Relaxed structures: Ru2IrO6

In Ru2IrO6, every Ru atom was replaced by Mo or Ta. Each began in the structure of Ru2IrO6, and the atoms and the lattice relaxed within its symmetry.

Ru2IrO6 (P-3m1), relaxed in rMS-RPBEl (VASP):
{"group": "P-3m1", "cell": {"a": 3.465, "c": 8.318}, "sites": [["Ir", "1b", 0, 0, 0.5], ["O", "2c", 0, 0, 0.251], ["O", "2d", "1/3", "2/3", 0.4194], ["O", "2d", "1/3", "2/3", 0.9155], ["Ru", "2d", "1/3", "2/3", 0.1661]]}

Ru2IrO6 (P-3m1), relaxed in HSE06 (our DFT code):
{"group": "P-3m1", "cell": {"a": 3.427, "c": 8.178}, "sites": [["Ir", "1b", 0, 0, 0.5], ["O", "2c", 0, 0, 0.2511], ["O", "2d", "1/3", "2/3", 0.4197], ["O", "2d", "1/3", "2/3", 0.9148], ["Ru", "2d", "1/3", "2/3", 0.1666]]}

Ru2IrO6 (P-3m1), relaxed in LDA (SIESTA):
{"group": "P-3m1", "cell": {"a": 3.403, "c": 8.191}, "sites": [["Ir", "1b", 0, 0, 0.5], ["O", "2c", 0, 0, 0.2499], ["O", "2d", "1/3", "2/3", 0.4179], ["O", "2d", "1/3", "2/3", 0.9157], ["Ru", "2d", "1/3", "2/3", 0.1657]]}

Mo2IrO6 (P-3m1), spin-polarized, not the ground state, relaxed in PBEsol (our DFT code):
{"group": "P-3m1", "cell": {"a": 3.491, "c": 8.325}, "sites": [["Ir", "1b", 0, 0, 0.5], ["Mo", "2d", "1/3", "2/3", 0.1692], ["O", "2c", 0, 0, 0.2539], ["O", "2d", "1/3", "2/3", 0.4218], ["O", "2d", "1/3", "2/3", 0.9138]]}

Mo2IrO6 (P-3m1), spin-polarized, not the ground state, relaxed in rMS-RPBEl (VASP):
{"group": "P-3m1", "cell": {"a": 3.536, "c": 8.406}, "sites": [["Ir", "1b", 0, 0, 0.5], ["Mo", "2d", "1/3", "2/3", 0.17], ["O", "2c", 0, 0, 0.2542], ["O", "2d", "1/3", "2/3", 0.423], ["O", "2d", "1/3", "2/3", 0.9135]]}

Mo2IrO6 (P-3m1), spin-polarized, not the ground state, relaxed in HSE06 (our DFT code):
{"group": "P-3m1", "cell": {"a": 3.498, "c": 8.295}, "sites": [["Ir", "1b", 0, 0, 0.5], ["Mo", "2d", "1/3", "2/3", 0.1699], ["O", "2c", 0, 0, 0.2541], ["O", "2d", "1/3", "2/3", 0.4237], ["O", "2d", "1/3", "2/3", 0.9136]]}

Mo2IrO6 (P-3m1), spin-polarized, not the ground state, relaxed in LDA (SIESTA):
{"group": "P-3m1", "cell": {"a": 3.462, "c": 8.286}, "sites": [["Ir", "1b", 0, 0, 0.5], ["Mo", "2d", "1/3", "2/3", 0.1688], ["O", "2c", 0, 0, 0.254], ["O", "2d", "1/3", "2/3", 0.4213], ["O", "2d", "1/3", "2/3", 0.914]]}

Ta2IrO6 (P-3m1), unstable to distortion according to a learned potential, relaxed in PBEsol (our DFT code):
{"group": "P-3m1", "cell": {"a": 3.4, "c": 9.238}, "sites": [["Ir", "1b", 0, 0, 0.5], ["O", "2c", 0, 0, 0.2109], ["O", "2d", "1/3", "2/3", 0.4009], ["O", "2d", "1/3", "2/3", 0.9276], ["Ta", "2d", "1/3", "2/3", 0.1658]]}

Ta2IrO6 (P-3m1), unstable to distortion according to a learned potential, relaxed in rMS-RPBEl (VASP):
{"group": "P-3m1", "cell": {"a": 3.426, "c": 9.354}, "sites": [["Ir", "1b", 0, 0, 0.5], ["O", "2c", 0, 0, 0.2099], ["O", "2d", "1/3", "2/3", 0.3995], ["O", "2d", "1/3", "2/3", 0.9272], ["Ta", "2d", "1/3", "2/3", 0.1657]]}

Ta2IrO6 (P-3m1), unstable to distortion according to a learned potential, relaxed in HSE06 (our DFT code):
{"group": "P-3m1", "cell": {"a": 3.397, "c": 9.271}, "sites": [["Ir", "1b", 0, 0, 0.5], ["O", "2c", 0, 0, 0.2083], ["O", "2d", "1/3", "2/3", 0.4003], ["O", "2d", "1/3", "2/3", 0.9285], ["Ta", "2d", "1/3", "2/3", 0.1654]]}

Ta2IrO6 (P-3m1), unstable to distortion according to a learned potential, relaxed in LDA (SIESTA):
{"group": "P-3m1", "cell": {"a": 3.371, "c": 9.154}, "sites": [["Ir", "1b", 0, 0, 0.5], ["O", "2c", 0, 0, 0.2145], ["O", "2d", "1/3", "2/3", 0.4005], ["O", "2d", "1/3", "2/3", 0.9271], ["Ta", "2d", "1/3", "2/3", 0.1658]]}

Ta2IrO6 (P-3m1), held on the lattice of Ru2IrO6, relaxed in r2SCAN (our DFT code):
{"group": "P-3m1", "cell": {"a": 3.445, "c": 8.262}, "sites": [["Ir", "1b", 0, 0, 0.5], ["O", "2c", 0, 0, 0.197], ["O", "2d", "1/3", "2/3", 0.4063], ["O", "2d", "1/3", "2/3", 0.9195], ["Ta", "2d", "1/3", "2/3", 0.1656]]}

Ta2IrO6 (P-3m1), held on the lattice of Ru2IrO6, relaxed in PBEsol (our DFT code):
{"group": "P-3m1", "cell": {"a": 3.425, "c": 8.245}, "sites": [["Ir", "1b", 0, 0, 0.5], ["O", "2c", 0, 0, 0.2003], ["O", "2d", "1/3", "2/3", 0.4096], ["O", "2d", "1/3", "2/3", 0.9201], ["Ta", "2d", "1/3", "2/3", 0.1666]]}

Ta2IrO6 (P-3m1), held on the lattice of Ru2IrO6, relaxed in rMS-RPBEl (VASP):
{"group": "P-3m1", "cell": {"a": 3.465, "c": 8.318}, "sites": [["Ir", "1b", 0, 0, 0.5], ["O", "2c", 0, 0, 0.1969], ["O", "2d", "1/3", "2/3", 0.4073], ["O", "2d", "1/3", "2/3", 0.9195], ["Ta", "2d", "1/3", "2/3", 0.1658]]}

Ta2IrO6 (P-3m1), held on the lattice of Ru2IrO6, relaxed in HSE06 (our DFT code):
{"group": "P-3m1", "cell": {"a": 3.427, "c": 8.177}, "sites": [["Ir", "1b", 0, 0, 0.5], ["O", "2c", 0, 0, 0.1959], ["O", "2d", "1/3", "2/3", 0.4083], ["O", "2d", "1/3", "2/3", 0.9197], ["Ta", "2d", "1/3", "2/3", 0.166]]}

Ta2IrO6 (P-3m1), held on the lattice of Ru2IrO6, relaxed in LDA (SIESTA):
{"group": "P-3m1", "cell": {"a": 3.403, "c": 8.191}, "sites": [["Ir", "1b", 0, 0, 0.5], ["O", "2c", 0, 0, 0.2059], ["O", "2d", "1/3", "2/3", 0.4098], ["O", "2d", "1/3", "2/3", 0.9196], ["Ta", "2d", "1/3", "2/3", 0.1665]]}
